Tetragonal Mg2CdHgTe4 from first principles

This crystal was modelled from MgHgSe2 (I-42d) by replacing 50% of the Hg by Cd in an ordered pattern, then replacing Se by Te.

How was it computed?
The geometry is from r2SCAN (our DFT code, 500 eV cutoff) under symmetry constraints. Values from the hybrid HSE06 (our DFT code) and PBEsol (our DFT code) follow a separate relaxation.

Computing times, on virtual CPUs of a shared AMD EPYC server
Method | k-points | One run
r2SCAN (our DFT code) | 6×6×6 | 2.6 min on 1 CPU
PBEsol (our DFT code) | 6×6×6 | 90 s on 1 CPU
GLLB-SC (GPAW) | 6×6×6 | not given
HSE06 (our DFT code) | 3×3×3 | 68 s on 2 CPUs
HISS+SOC (our DFT code) | 3×3×3 | 3.3 min on 6 CPUs
One run is the wall time to compute the 8-atom cell from scratch, at fixed geometry with those k-points, plus any analysis of its bands, orbitals and charges, which differs between methods. Semilocal runs correct the energies, forces and stresses of HSE06 (our DFT code) and HISS+SOC (our DFT code) for a coarse k-mesh, and a single run's time leaves them out.

Spin-orbit coupling is left out of the properties listed below, though the crystal holds Hg and Te. The HSE06 k-mesh is coarse, which can put its gap about 0.05 eV off.

Where are the atoms?
The crystal is tetragonal (I-4). Its primitive cell in extended XYZ format, in Å:
8
Lattice="6.5318 0 4.5998 6.5318 0 -4.5998 -6.5318 4.5998 0" pbc="T T T"
Mg 3.266 2.3 2.3
Mg 0 0 0
Te 4.893 2.335 0.027
Te 8.171 0.027 -2.335
Te -1.639 2.265 -0.027
Te 1.639 4.573 2.335
Cd 3.266 2.3 -2.3
Hg 6.532 0 0

Mg has 4 Te at 2.80 Å; Cd has 4 Te at 2.84 Å; Hg has 4 Te at 2.85 Å.

What does the calculation predict?
Property | Method and value
Band gap (eV) | r2SCAN gives 1.60, HSE06 gives 1.93, PBEsol gives 1.11
Formation energy (eV/atom) | r2SCAN gives −0.714, HSE06 gives −0.736, PBEsol gives −0.536
Volume per atom (Å³) | r2SCAN gives 34.55, HSE06 gives 34.52, PBEsol gives 33.82
Mean static permittivity | r2SCAN gives 10.8
Bulk modulus (GPa) | HSE06 gives 38, PBEsol gives 39
Harmonic-mean electron mass (m_e) | r2SCAN gives 0.150, HSE06 gives 0.143, PBEsol gives 0.106

In r2SCAN the gap is direct; the valence edge is mainly Te p.

What is known of its stability?
At 0 K, r2SCAN finds no imaginary vibration at the zone centre.